Relaxed structures: Sr2HfPtO6

Hydrostatic pressure was applied to Sr2HfPtO6. The atoms and the lattice relaxed at each pressure.

Sr2HfPtO6 (Fm-3m), unstable to distortion according to a learned potential, relaxed in PBEsol (GPAW):
{"group": "Fm-3m", "cell": {"a": 8.027}, "sites": [["Hf", "4b", 0, 0, 0.5], ["O", "24e", 0, 0, 0.2461], ["Pt", "4a", 0, 0, 0], ["Sr", "8c", 0.25, 0.25, 0.25]]}

Sr2HfPtO6 (Fm-3m), unstable to distortion according to a learned potential, relaxed in r2SCAN (VASP):
{"group": "Fm-3m", "cell": {"a": 8.052}, "sites": [["Hf", "4b", 0, 0, 0.5], ["O", "24e", 0, 0, 0.2477], ["Pt", "4a", 0, 0, 0], ["Sr", "8c", 0.25, 0.25, 0.25]]}

Sr2HfPtO6 (Fm-3m), unstable to distortion according to a learned potential, relaxed in WC (Quantum ESPRESSO):
{"group": "Fm-3m", "cell": {"a": 8.034}, "sites": [["Hf", "4b", 0, 0, 0.5], ["O", "24e", 0, 0, 0.2469], ["Pt", "4a", 0, 0, 0], ["Sr", "8c", 0.25, 0.25, 0.25]]}

Sr2HfPtO6 (Fm-3m), unstable to distortion according to a learned potential, relaxed in vdW-DF-C09 (SIESTA):
{"group": "Fm-3m", "cell": {"a": 8.027}, "sites": [["Hf", "4b", 0, 0, 0.5], ["O", "24e", 0, 0, 0.247], ["Pt", "4a", 0, 0, 0], ["Sr", "8c", 0.25, 0.25, 0.25]]}

Sr2HfPtO6 (Fm-3m), at 2.5 GPa, relaxed in HSE06 (VASP):
{"group": "Fm-3m", "cell": {"a": 7.994}, "sites": [["Hf", "4b", 0, 0, 0.5], ["O", "24e", 0, 0, 0.2471], ["Pt", "4a", 0, 0, 0], ["Sr", "8c", 0.25, 0.25, 0.25]]}

Sr2HfPtO6 (Fm-3m), at 2.5 GPa, relaxed in PBEsol (GPAW):
{"group": "Fm-3m", "cell": {"a": 7.992}, "sites": [["Hf", "4b", 0, 0, 0.5], ["O", "24e", 0, 0, 0.246], ["Pt", "4a", 0, 0, 0], ["Sr", "8c", 0.25, 0.25, 0.25]]}

Sr2HfPtO6 (Fm-3m), at 2.5 GPa, relaxed in r2SCAN (VASP):
{"group": "Fm-3m", "cell": {"a": 8.017}, "sites": [["Hf", "4b", 0, 0, 0.5], ["O", "24e", 0, 0, 0.2477], ["Pt", "4a", 0, 0, 0], ["Sr", "8c", 0.25, 0.25, 0.25]]}

Sr2HfPtO6 (Fm-3m), at 2.5 GPa, relaxed in WC (Quantum ESPRESSO):
{"group": "Fm-3m", "cell": {"a": 7.999}, "sites": [["Hf", "4b", 0, 0, 0.5], ["O", "24e", 0, 0, 0.2468], ["Pt", "4a", 0, 0, 0], ["Sr", "8c", 0.25, 0.25, 0.25]]}

Sr2HfPtO6 (Fm-3m), at 5 GPa, relaxed in HSE06 (VASP):
{"group": "Fm-3m", "cell": {"a": 7.962}, "sites": [["Hf", "4b", 0, 0, 0.5], ["O", "24e", 0, 0, 0.2471], ["Pt", "4a", 0, 0, 0], ["Sr", "8c", 0.25, 0.25, 0.25]]}

Sr2HfPtO6 (Fm-3m), at 5 GPa, relaxed in PBEsol (GPAW):
{"group": "Fm-3m", "cell": {"a": 7.959}, "sites": [["Hf", "4b", 0, 0, 0.5], ["O", "24e", 0, 0, 0.246], ["Pt", "4a", 0, 0, 0], ["Sr", "8c", 0.25, 0.25, 0.25]]}

Sr2HfPtO6 (Fm-3m), at 5 GPa, relaxed in r2SCAN (VASP):
{"group": "Fm-3m", "cell": {"a": 7.984}, "sites": [["Hf", "4b", 0, 0, 0.5], ["O", "24e", 0, 0, 0.2476], ["Pt", "4a", 0, 0, 0], ["Sr", "8c", 0.25, 0.25, 0.25]]}

Sr2HfPtO6 (Fm-3m), at 5 GPa, relaxed in WC (Quantum ESPRESSO):
{"group": "Fm-3m", "cell": {"a": 7.966}, "sites": [["Hf", "4b", 0, 0, 0.5], ["O", "24e", 0, 0, 0.2468], ["Pt", "4a", 0, 0, 0], ["Sr", "8c", 0.25, 0.25, 0.25]]}

Sr2HfPtO6 (Fm-3m), at 10 GPa, relaxed in HSE06 (VASP):
{"group": "Fm-3m", "cell": {"a": 7.903}, "sites": [["Hf", "4b", 0, 0, 0.5], ["O", "24e", 0, 0, 0.247], ["Pt", "4a", 0, 0, 0], ["Sr", "8c", 0.25, 0.25, 0.25]]}

Sr2HfPtO6 (Fm-3m), at 10 GPa, relaxed in PBEsol (GPAW):
{"group": "Fm-3m", "cell": {"a": 7.898}, "sites": [["Hf", "4b", 0, 0, 0.5], ["O", "24e", 0, 0, 0.2459], ["Pt", "4a", 0, 0, 0], ["Sr", "8c", 0.25, 0.25, 0.25]]}

Sr2HfPtO6 (Fm-3m), at 10 GPa, relaxed in WC (Quantum ESPRESSO):
{"group": "Fm-3m", "cell": {"a": 7.905}, "sites": [["Hf", "4b", 0, 0, 0.5], ["O", "24e", 0, 0, 0.2468], ["Pt", "4a", 0, 0, 0], ["Sr", "8c", 0.25, 0.25, 0.25]]}

Sr2HfPtO6 (Fm-3m), at 10 GPa, relaxed in vdW-DF-C09 (SIESTA):
{"group": "Fm-3m", "cell": {"a": 7.901}, "sites": [["Hf", "4b", 0, 0, 0.5], ["O", "24e", 0, 0, 0.2469], ["Pt", "4a", 0, 0, 0], ["Sr", "8c", 0.25, 0.25, 0.25]]}
